LiHg2InS4 (I-4)

This crystal was built from LiHg2AlSe4 (I-4) by replacing Al by In, then replacing Se by S.

Method
VASP relaxed the cell in r2SCAN, with PBE PAW potentials (Li_sv, S, In_d, Hg), a 520 eV cutoff, Gaussian smearing of 0.02 eV. That geometry also served for the hybrid HSE06 (VASP). A copy was also relaxed with PBEsol (GPAW) and the machine-learned potential MACE-MPA-0.

Computing times, on virtual CPUs of a shared Intel Xeon server
Method | k-points | One run
r2SCAN (VASP) | 6×6×6 | not given
r2SCAN (GPAW) | 6×6×6 | 4.8 min on 4 CPUs
PBEsol (GPAW) | 6×6×6 | 3.3 min on 2 CPUs
rSCAN (VASP) | 6×6×6 | not given
TASK (VASP) | 6×6×6 | not given
HSE06 (VASP) | 4×4×4 | not given
MACE-MPA-0 | n/a | under 1 s on 1 CPU
One run is the wall time to compute the 8-atom cell from scratch, at fixed geometry with those k-points, plus any analysis of its bands, orbitals and charges, which differs between methods.

Spin-orbit coupling is left out of the properties listed below, though the crystal holds Hg. The formation energy's elemental references include the S8 molecule.

Structure
Tetragonal, I-4 (No. 82), with a = 5.778 Å, c = 11.641 Å
Li 2a (0, 0, 0)
In 2c (0, 1/2, 1/4)
S 8g (0.231, 0.246, 0.1228)
Hg 2b (0, 0, 1/2), 2d (1/2, 0, 1/4)

Li has 4 S at 2.42 Å; In has 4 S at 2.48 Å; Hg has 4 S at 2.57 Å.

Properties
Property | Method and value
Band gap (eV) | r2SCAN gives 1.30, HSE06 gives 1.88, PBEsol gives 0.92
Formation energy (eV/atom) | r2SCAN gives −0.670, PBEsol gives −0.588, MACE-MPA-0 gives −0.540
Volume per atom (Å³) | r2SCAN gives 24.29, PBEsol gives 23.92, MACE-MPA-0 gives 25.10
Bulk modulus (GPa) | MACE-MPA-0 gives 40
Harmonic-mean electron mass (m_e) | r2SCAN gives 0.177, PBEsol gives 0.140
Harmonic-mean hole mass (m_e) | r2SCAN gives 0.41, PBEsol gives 0.34

In r2SCAN the gap is direct; the valence edge is mainly S p; the conduction edge is mainly Hg s, S s and S p.

Stability
At 0 K, MACE-MPA-0 finds no imaginary vibration in a supercell of 64 atoms.